Lu2MnGeTe5 (P3m1)

This crystal was built from Sc2MnGeTe5 (P3m1; itself made from Ge2Sb2Te5 by substitution) by replacing Sc by Lu.

Structure relaxed by rev-vdW-DF2 in the program VASP.

Computing times, on virtual CPUs of a shared server
Method | k-points | One run
rev-vdW-DF2 (VASP) | 9×9×2 | 4.6 min on 16 CPUs
One run is the wall time to compute the 9-atom cell from scratch, at fixed geometry with those k-points, plus any analysis of its bands, orbitals and charges, which differs between methods.

Spin-orbit coupling is left out of the properties listed below, though the crystal holds Te. The formation energy's elemental references include antiferromagnetic fcc Mn. The spins were started parallel, and another order may lie lower.

The crystal is trigonal (P3m1). Its primitive cell in POSCAR format:
Lu2MnGeTe5
1.0
2.1068 -3.649 0
-4.2136 0 0
0 0 -17.1761
Lu Mn Ge Te
2 1 1 5
Direct
0 0 0.3138
0 0 0.6899
0.6667 0.3333 0.8994
0.3333 0.6667 0.0952
0 0 0.993
0.6667 0.3333 0.1976
0.3333 0.6667 0.807
0.3333 0.6667 0.4071
0.6667 0.3333 0.5969

Lu has 6 Te at 2.91 to 3.16 Å; Mn has 6 Te at 2.90 to 2.92 Å; Ge has 6 Te at 3.00 Å.

Property | rev-vdW-DF2
Band gap (eV) | 0.06
Formation energy (eV/atom) | −0.705
Spin moment per atom (μB) | 0.55
Volume per atom (Å³) | 29.34

The rev-vdW-DF2 gap is so narrow that the bands may be crossed or inverted.